Crystal record: Ba2Sc4HfZrO12 (Pm)

This crystal was modelled from BaSc2HfO6 (Pmc21; itself made from GdScO3 by substitution) by replacing 50% of the Hf by Zr in an ordered pattern.

VASP relaxed the cell in PBEsol, with PBE PAW potentials (O, Sc_sv, Zr_sv, Ba_sv, Hf_pv), a 520 eV cutoff, Gaussian smearing of 0.02 eV. That geometry also served for the hybrid HSEsol (VASP). A copy was also relaxed with the machine-learned potential MACE-MPA-0.

Computing times, on virtual CPUs of a shared server
Method | k-points | One run
PBEsol (VASP) | 3×4×4 | 4.4 min on 2 CPUs
r2SCAN (VASP) | 3×4×4 | 4.3 min on 6 CPUs
HSEsol (VASP) | 2×2×2 | 9 min on 8 CPUs
MACE-MPA-0 | n/a | under 1 s on 1 CPU
One run is the wall time to compute the 20-atom cell from scratch, at fixed geometry with those k-points, plus any analysis of its bands, orbitals and charges, which differs between methods.

Monoclinic, Pm (No. 6), with a = 5.404 Å, b = 8.202 Å, c = 5.657 Å, β = 90.1°
O 2c (0.443, 0.345, 0.686), 2c (0.901, 0.258, 0.832), 2c (0.554, 0.344, 0.190), 2c (0.098, 0.259, 0.331), 1a (0.731, 0, 0.489), 1b (0.106, 1/2, 0.060), 1a (0.270, 0, 0.989), 1b (0.899, 1/2, 0.558)
Sc 2c (0.763, 0.265, 0.489), 2c (0.238, 0.265, 0.990)
Ba 1a (0.249, 0, 0.517), 1a (0.751, 0, 0.018)
Zr 1b (0.742, 1/2, 0.916)
Hf 1b (0.257, 1/2, 0.416)

Band gap (eV): PBEsol gives 3.34, HSEsol gives 4.98
Formation energy (eV/atom): PBEsol gives −3.395, MACE-MPA-0 gives −3.407
Volume per atom (Å³): PBEsol gives 12.54, MACE-MPA-0 gives 13.07
Bulk modulus (GPa): MACE-MPA-0 gives 148
Harmonic-mean electron mass (m_e): PBEsol gives 1.380

In PBEsol the gap is indirect; the valence edge is mainly O p; the conduction edge is mainly Sc d and Zr d.

At 0 K, MACE-MPA-0 finds no imaginary vibration in a supercell of 80 atoms.